Relaxed structures: LaAgTa2O7

In LaAgTa2O7, one Ta atom in 8 was replaced by Nb, Hf or W. All runs used one cell of 44 atoms, in which the atoms and the lattice relaxed.

LaAgTa2O7 (I-4m2), relaxed in PBEsol:
{"group": "I-4m2", "cell": {"a": 3.88, "c": 21.184}, "sites": [["Ag", "2c", 0, 0.5, 0.25], ["La", "2b", 0, 0, 0.5], ["O", "2a", 0, 0, 0], ["O", "4e", 0, 0, 0.1904], ["O", "4f", 0, 0.5, 0.086], ["O", "4f", 0, 0.5, 0.585], ["Ta", "4e", 0, 0, 0.1055]]}

Nb substituting for Ta in LaAgTa2O7 (I-4m2), 1 in 8, relaxed in PBEsol:
44
Lattice="0 -7.7589 0.0009 7.7596 0 0.0019 -1.9373 -1.941 10.5901" pbc="T T T"
La 3.885 -7.753 0.004
La 7.756 -7.753 0.005
La 3.886 -3.887 0.004
La 7.755 -3.887 0.005
O 1.944 -1.931 0
O 5.814 -1.933 0.001
O 1.939 -7.758 1.83
O 5.819 -7.759 1.828
O -0.001 -5.819 1.796
O 3.879 -5.817 1.804
O 1.937 -3.88 1.818
O 5.821 -3.88 1.817
O -0.001 -1.94 1.795
O 3.879 -1.942 1.805
Ta 1.939 -5.819 2.236
Ta 1.939 -1.94 2.231
Ta 5.819 -1.94 2.23
Nb 5.819 -5.819 2.255
O 1.935 -5.816 4.036
O 5.822 -5.816 4.033
O 1.935 -1.942 4.032
O 5.823 -1.942 4.032
Ag 1.947 -7.76 5.295
Ag 5.822 -7.786 5.316
Ag 1.939 -3.875 5.298
Ag 5.828 -3.849 5.319
O -0.001 -7.751 6.554
O 3.886 -7.751 6.554
O -0.001 -3.891 6.562
O 3.886 -3.891 6.555
Ta 0.003 -7.76 8.355
Ta 3.883 -7.76 8.358
Ta 0.003 -3.882 8.364
Ta 3.883 -3.882 8.356
O 1.942 -7.761 8.76
O 5.823 -7.757 8.769
O 0.004 -5.822 8.799
O 3.881 -5.82 8.794
O 1.944 -3.881 8.765
O 5.821 -3.885 8.775
O 0 -1.94 8.781
O 3.886 -1.942 8.778
O 0.006 -7.768 10.589
O 3.877 -7.767 10.577
